Relaxed structures: Ir4CuGa3

In Ir4CuGa3, a fraction x of the Ga atoms was replaced by Al. Every composition used one cell of 16 atoms with 6 of these sites, and the atoms and the lattice relaxed.

Ir4CuGa3 (Fmmm), relaxed in r2SCAN:
{"group": "Fmmm", "cell": {"a": 6.004, "b": 6.013, "c": 12.002}, "sites": [["Cu", "4a", 0, 0, 0], ["Ga", "4b", 0, 0, 0.5], ["Ga", "8i", 0, 0, 0.2456], ["Ir", "16j", 0.25, 0.25, 0.1256]]}

Ir4CuGa3 (Fmmm), relaxed in PBEsol:
{"group": "Fmmm", "cell": {"a": 5.989, "b": 6.001, "c": 11.961}, "sites": [["Cu", "4a", 0, 0, 0], ["Ga", "4b", 0, 0, 0.5], ["Ga", "8i", 0, 0, 0.2458], ["Ir", "16j", 0.25, 0.25, 0.1253]]}

Ir4CuGa3 (Fmmm), relaxed in HSE06:
{"group": "Fmmm", "cell": {"a": 5.999, "b": 6.002, "c": 12.007}, "sites": [["Cu", "4a", 0, 0, 0], ["Ga", "4b", 0, 0, 0.5], ["Ga", "8i", 0, 0, 0.2454], ["Ir", "16j", 0.25, 0.25, 0.126]]}

Ir4CuAlGa2 (Amm2), relaxed in PBEsol:
{"group": "Amm2", "cell": {"a": 5.986, "b": 5.977, "c": 11.941}, "sites": [["Al", "2a", 0, 0, 0.4994], ["Al", "2b", 0.5, 0, 0.2545], ["Cu", "2a", 0, 0, 0.0006], ["Cu", "2b", 0.5, 0, 0.4991], ["Ga", "2a", 0, 0, 0.2471], ["Ga", "2a", 0, 0, 0.7531], ["Ga", "2b", 0.5, 0, 0.0008], ["Ga", "2b", 0.5, 0, 0.7455], ["Ir", "8f", 0.25, 0.2498, 0.8748], ["Ir", "8f", 0.25, 0.25, 0.1252]]}

Ir4CuAlGa2 (Amm2), relaxed in HSE06:
{"group": "Amm2", "cell": {"a": 5.984, "b": 5.986, "c": 11.975}, "sites": [["Al", "2a", 0, 0, 0.5005], ["Al", "2b", 0.5, 0, 0.7451], ["Cu", "2a", 0, 0, 0.9998], ["Cu", "2b", 0.5, 0, 0.5005], ["Ga", "2a", 0, 0, 0.2462], ["Ga", "2a", 0, 0, 0.7536], ["Ga", "2b", 0.5, 0, 0.255], ["Ga", "2b", 0.5, 0, 0.9994], ["Ir", "8f", 0.25, 0.2499, 0.8742], ["Ir", "8f", 0.2502, 0.2493, 0.6258]]}

Ir4CuAl2Ga (Fmm2), relaxed in r2SCAN:
{"group": "Fmm2", "cell": {"a": 5.977, "b": 5.981, "c": 11.956}, "sites": [["Al", "4a", 0, 0, 0.5002], ["Al", "4a", 0, 0, 0.7535], ["Cu", "4a", 0, 0, 0.9997], ["Ga", "4a", 0, 0, 0.2465], ["Ir", "8b", 0.25, 0.25, 0.1252], ["Ir", "8b", 0.25, 0.25, 0.3748]]}

Ir4CuAl2Ga (Fmm2), relaxed in PBEsol:
{"group": "Fmm2", "cell": {"a": 5.963, "b": 5.971, "c": 11.928}, "sites": [["Al", "4a", 0, 0, 0.5002], ["Al", "4a", 0, 0, 0.7534], ["Cu", "4a", 0, 0, 0.9997], ["Ga", "4a", 0, 0, 0.2467], ["Ir", "8b", 0.25, 0.25, 0.1251], ["Ir", "8b", 0.25, 0.25, 0.375]]}

Ir4CuAl2Ga (Fmm2), relaxed in HSE06:
{"group": "Fmm2", "cell": {"a": 5.967, "b": 5.969, "c": 11.946}, "sites": [["Al", "4a", 0, 0, 0.2459], ["Al", "4a", 0, 0, 0.4999], ["Cu", "4a", 0, 0, 0.0003], ["Ga", "4a", 0, 0, 0.7539], ["Ir", "8b", 0.25, 0.25, 0.1256], ["Ir", "8b", 0.25, 0.25, 0.3744]]}

Ir8Cu2Al5Ga (Amm2), relaxed in PBEsol:
{"group": "Amm2", "cell": {"a": 5.962, "b": 5.957, "c": 11.921}, "sites": [["Al", "2a", 0, 0, 0.5005], ["Al", "2a", 0, 0, 0.7535], ["Al", "2b", 0.5, 0, 0.253], ["Al", "2b", 0.5, 0, 0.7468], ["Al", "2b", 0.5, 0, 0.9996], ["Cu", "2a", 0, 0, 0.999], ["Cu", "2b", 0.5, 0, 0.5007], ["Ga", "2a", 0, 0, 0.2468], ["Ir", "8f", 0.2502, 0.2499, 0.6252], ["Ir", "8f", 0.2508, 0.25, 0.8748]]}

Ir8Cu2Al5Ga (Amm2), relaxed in HSE06:
{"group": "Amm2", "cell": {"a": 5.956, "b": 5.961, "c": 11.936}, "sites": [["Al", "2a", 0, 0, 0.246], ["Al", "2a", 0, 0, 0.4995], ["Al", "2b", 0.5, 0, 0.0004], ["Al", "2b", 0.5, 0, 0.2537], ["Al", "2b", 0.5, 0, 0.7462], ["Cu", "2a", 0, 0, 0.0006], ["Cu", "2b", 0.5, 0, 0.4997], ["Ga", "2a", 0, 0, 0.754], ["Ir", "8f", 0.2507, 0.2494, 0.3741], ["Ir", "8f", 0.2509, 0.2496, 0.1259]]}

Ir4CuAl3 (Fmmm), relaxed in r2SCAN:
{"group": "Fmmm", "cell": {"a": 5.961, "b": 5.962, "c": 11.943}, "sites": [["Al", "4b", 0, 0, 0.5], ["Al", "8i", 0, 0, 0.2469], ["Cu", "4a", 0, 0, 0], ["Ir", "16j", 0.25, 0.25, 0.1256]]}

Ir4CuAl3 (Fmmm), relaxed in PBEsol:
{"group": "Fmmm", "cell": {"a": 5.949, "b": 5.952, "c": 11.917}, "sites": [["Al", "4b", 0, 0, 0.5], ["Al", "8i", 0, 0, 0.2469], ["Cu", "4a", 0, 0, 0], ["Ir", "16j", 0.25, 0.25, 0.1254]]}

Ir4CuAl3 (Fmmm), relaxed in HSE06:
{"group": "Fmmm", "cell": {"a": 5.945, "b": 5.95, "c": 11.928}, "sites": [["Al", "4b", 0, 0, 0.5], ["Al", "8i", 0, 0, 0.2463], ["Cu", "4a", 0, 0, 0], ["Ir", "16j", 0.25, 0.25, 0.1262]]}
